Crystal record: ZnTi2Mo (P4/mmm)

This crystal was derived from MgTi2Mo (P4/mmm) by replacing Mg by Zn.

Method
The DFT code relaxed the cell in PBEsol, with the DFT code's soft PAW datasets, plane waves to 420 eV, Gaussian smearing of 0.1 eV. A copy was also relaxed with the machine-learned potential PET-OMat-S.

Computing times, on virtual CPUs of a shared AMD EPYC server
Method | k-points | One run
PBEsol | 11×11×5 | 11 s on 1 CPU
r2SCAN | 11×11×5 | 22 s on 1 CPU
HSE06 | 9×9×4 | 30 s on 2 CPUs
PET-OMat-S | n/a | under 1 s on 1 CPU
One run is the wall time to compute the 4-atom cell from scratch, at fixed geometry with those k-points, plus any analysis of its bands, orbitals and charges, which differs between methods.

PBEsol: This metal's phonons change too much with the k-mesh or smearing to give. The plasma energy is the unscreened one, from the bands' slopes on the Fermi surface, which was sampled on a fine grid of its own, and not on the k-mesh. It is not the plasmon's energy, which is shifted by transitions between bands. Among metals that have been measured, Drude fits to optical data mostly come within 10% of such values for simple and noble metals. They are up to about 40% lower for transition metals and their compounds, and lower still for strongly correlated ones. The mean over directions is a root mean square. The resistivity is only the part that phonons cause in a perfect, ordered crystal, by the Boltzmann equation with harmonic phonons and no thermal expansion. In tests, half of 74 compounds measured 1.1 to 2 times r2SCAN's value, or 1.2 to 2.1 times PBEsol's, in part from their defects. A quarter measured more, carbides often several times as much, and a few about a third less than was computed. The mean over directions is the inverse of the mean conductivity, and is near a polycrystal's value.

Structure
The crystal is tetragonal (P4/mmm). Its primitive cell in extended XYZ format, in Å:
4
Lattice="3.2031 0 0 0 3.2031 0 0 0 5.9486" pbc="T T T"
Zn 0 0 0
Ti 1.602 1.602 1.557
Ti 1.602 1.602 4.392
Mo 0 0 2.974

Stability
At 0 K, PBEsol finds no imaginary vibration in a supercell of 128 atoms.

Properties
Method | Formation energy (eV/atom) | Volume per atom (Å³) | Resistivity from phonons at 300 K (mean over directions), in μΩ cm | Drude plasma energy (mean over directions), in eV
PBEsol | −0.218 | 15.26 | 29.7 | 4.63
PET-OMat-S | −0.205 | 15.92 | n/a | n/a

It has no band gap in PBEsol. It has none in HSE06 either.